Computed properties of Ba6HfTi3O14 (Amm2)

Ba6HfTi3O14 was derived from Ba3Hf2O7 (I4/mmm) by replacing 75% of the Hf by Zr in an ordered pattern, then replacing Zr by Ti.

Structure relaxed by r2SCAN in the program VASP. Also run on that structure: the hybrid HSE06 (VASP). Relaxed separately: PBEsol (VASP).

Computing times, on virtual CPUs of a shared Intel Xeon server
Method | k-points | One run
r2SCAN (VASP) | 4×4×4 | 3.1 min on 12 CPUs
PBEsol (VASP) | 4×4×4 | 3 min on 6 CPUs
HSE06 (VASP) | 2×2×2 | 11 min on 16 CPUs
One run is the wall time to compute the 24-atom cell from scratch, at fixed geometry with those k-points, plus any analysis of its bands, orbitals and charges, which differs between methods.

Band gap (eV): r2SCAN gives 2.35, HSE06 gives 3.42, PBEsol gives 1.93
Formation energy (eV/atom): r2SCAN gives −3.435, PBEsol gives −3.237
Volume per atom (Å³): r2SCAN gives 14.64, PBEsol gives 14.33
Harmonic-mean electron mass (m_e): r2SCAN gives 0.725, PBEsol gives 0.650

In r2SCAN the gap is direct; the valence edge is mainly O p; the conduction edge is mainly Ti d.

At 0 K, the machine-learned potential MACE-MPA-0+D3(BJ) finds it unstable, with imaginary vibration at the zone centre (down to 189i cm⁻¹).

Orthorhombic, Amm2 (No. 38), with a = 5.721 Å, b = 5.721 Å, c = 21.464 Å
O 2a (0, 0, 0.4972), 2b (1/2, 0, 0.9978), 2a (0, 0, 0.3134), 2b (1/2, 0, 0.8141), 2b (1/2, 0, 0.1868), 2a (0, 0, 0.6913), 8f (0.256, 0.244, 0.0947), 8f (0.250, 0.249, 0.4048)
Ba 2a (0, 0, 0.9978), 2b (1/2, 0, 0.4979), 2a (0, 0, 0.1854), 2b (1/2, 0, 0.6858), 2b (1/2, 0, 0.3172), 2a (0, 0, 0.8174)
Ti 2a (0, 0, 0.4034), 2b (1/2, 0, 0.9053), 2b (1/2, 0, 0.0966)
Hf 2a (0, 0, 0.5945)

Hf has 6 O at 2.07 to 2.09 Å; Ti has 6 O at 1.93 to 2.12 Å.